Relaxed structures: Hg5SSe2Te2

Films of Hg5SSe2Te2 with (11-20) faces were cut to different thicknesses. Each has the bulk's composition, and bare surfaces. Indices refer to the conventional cell of the ordered crystal (R3m). The in-plane lattice was held at the bulk's, and all atoms relaxed.

The (11-20) surface of Hg5SSe2Te2 (R3m), 4.4 Å film, relaxed in PBEsol:
20
Lattice="18.2003 0 0 -1.0665 7.5562 0 0 0 15.2029" pbc="T T F"
Te 11.615 0.408 6.116
Te 14.914 3.639 6.077
Se -0.09 6.743 6.324
Se 7.256 4.931 6.372
S 4.094 2.08 6.55
Hg 12.485 2.835 7.157
Hg 15.771 5.998 7.246
Hg 8.101 7.274 7.195
Hg 1.804 1.444 7.314
Hg 4.902 4.317 7.289
Hg 5.435 0.539 7.914
Hg 1.27 5.222 7.889
Hg 16.305 2.22 7.957
Hg 8.634 3.496 8.008
Hg 11.951 6.613 8.046
S 3.561 5.858 8.653
Se 7.79 1.153 8.831
Se 0.443 2.965 8.879
Te 11.082 4.186 9.087
Te 14.381 7.417 9.126

The (11-20) surface of Hg5SSe2Te2 (R3m), 6.6 Å film, relaxed in PBEsol:
30
Lattice="18.2003 0 0 -1.0665 7.5562 0 0 0 17.4058" pbc="T T F"
Te 11.677 0.289 6.174
Te 15.14 3.385 6.155
Se 7.28 4.904 6.402
Se 0.168 6.502 6.376
S 4.219 1.976 6.563
Hg 12.547 2.818 6.863
Hg 15.905 5.913 6.922
Hg 8.042 7.322 6.992
Hg 1.87 1.349 7.053
Hg 4.859 4.296 7.097
Hg 5.11 0.858 8.703
Se 7.77 1.242 8.703
Hg 15.996 2.587 8.703
Se 0.507 2.88 8.703
Hg 8.193 3.945 8.703
Te 11.03 4.225 8.703
Hg 1.04 5.544 8.703
S 3.625 5.836 8.703
Hg 11.507 7.028 8.703
Te 14.365 7.354 8.703
Hg 4.859 4.296 10.309
Hg 1.87 1.349 10.352
Hg 8.042 7.322 10.414
Hg 12.547 2.818 10.543
Hg 15.905 5.913 10.483
S 4.219 1.976 10.843
Se 7.28 4.904 11.004
Se 0.168 6.502 11.029
Te 11.677 0.289 11.232
Te 15.14 3.385 11.251

The (11-20) surface of Hg5SSe2Te2 (R3m), 8.8 Å film, relaxed in PBEsol:
40
Lattice="18.2003 0 0 -1.0665 7.5562 0 0 0 19.6088" pbc="T T F"
Te 11.571 0.36 6.025
Te 15.047 3.513 5.978
Se 7.207 4.926 6.415
Se 0.116 6.632 6.351
S 4.172 2.05 6.652
Hg 12.549 2.795 6.938
Hg 15.905 5.911 7.054
Hg 8.066 7.287 7.162
Hg 1.857 1.383 7.33
Hg 4.879 4.316 7.41
Hg 16.185 2.391 8.22
Hg 11.751 6.81 8.22
Hg 8.424 3.664 8.33
Hg 1.196 5.353 8.334
Hg 5.273 0.651 8.368
Se 7.826 1.137 8.908
Se 0.503 2.875 8.942
Te 11.124 4.155 8.865
S 3.624 5.81 8.934
Te 14.432 7.321 8.887
Te 11.657 0.377 10.744
S 4.157 2.032 10.675
Te 14.965 3.543 10.722
Se 7.292 4.915 10.701
Se -0.03 6.653 10.667
Hg 4.74 4.43 11.241
Hg 1.729 1.575 11.274
Hg 7.89 7.442 11.279
Hg 12.285 3.032 11.389
Hg 15.652 6.169 11.389
Hg 5.413 0.537 12.199
Hg 1.323 5.161 12.279
Hg 8.599 3.509 12.447
Hg 16.438 2.133 12.554
Hg 12.016 6.573 12.671
S 3.638 5.828 12.957
Se 7.74 1.148 13.193
Se 0.649 2.854 13.257
Te 11.037 4.138 13.584
Te 14.514 7.291 13.631
